Crystal record: Sn3Si4 (R3m)

The starting structure is that of Si (Fd-3m), with 3/7 of the Si replaced by Sn in one ordered arrangement.

Method
We optimised the atoms and lattice with plane-wave PBE in VASP, keeping the symmetry. For comparison we relaxed it with the machine-learned potential MACE-MPA-0.

Computing times, on virtual CPUs of a shared server
Method | k-points | One run
PBE (VASP) | 6×6×6 | 2.5 min on 6 CPUs
MACE-MPA-0 | n/a | under 1 s on 1 CPU
One run is the wall time to compute the 14-atom cell from scratch, at fixed geometry with those k-points, plus any analysis of its bands, orbitals and charges, which differs between methods.

Structure
data_Sn3Si4
_symmetry_space_group_name_H-M 'R3m'
_symmetry_Int_Tables_number 160
_cell_length_a 4.223
_cell_length_b 4.223
_cell_length_c 72.819
_cell_angle_alpha 90
_cell_angle_beta 90
_cell_angle_gamma 120
loop_
_atom_site_label
_atom_site_fract_x
_atom_site_fract_y
_atom_site_fract_z
Si1 0 0 0.0325
Si2 0 0 0.3568
Si3 0 0 0.7477
Si4 0 0 0.4628
Si5 0 0 0.1779
Si6 0 0 0.893
Si7 0 0 0.3242
Si8 0 0 0.6486
Sn1 0 0 0.0687
Sn2 0 0 0.7837
Sn3 0 0 0.4988
Sn4 0 0 0.2139
Sn5 0 0 0.6127
Sn6 0 0 0.9287

Properties
Property | Method and value
Formation energy (eV/atom) | PBE gives 0.190, MACE-MPA-0 gives 0.161
Bulk modulus (GPa) | MACE-MPA-0 gives 69

mBJ in the program VASP has no result, as it failed a test of convergence.

Stability
At 0 K, MACE-MPA-0 finds no imaginary vibration in a supercell of 56 atoms. In PBE it is unstable against its elements.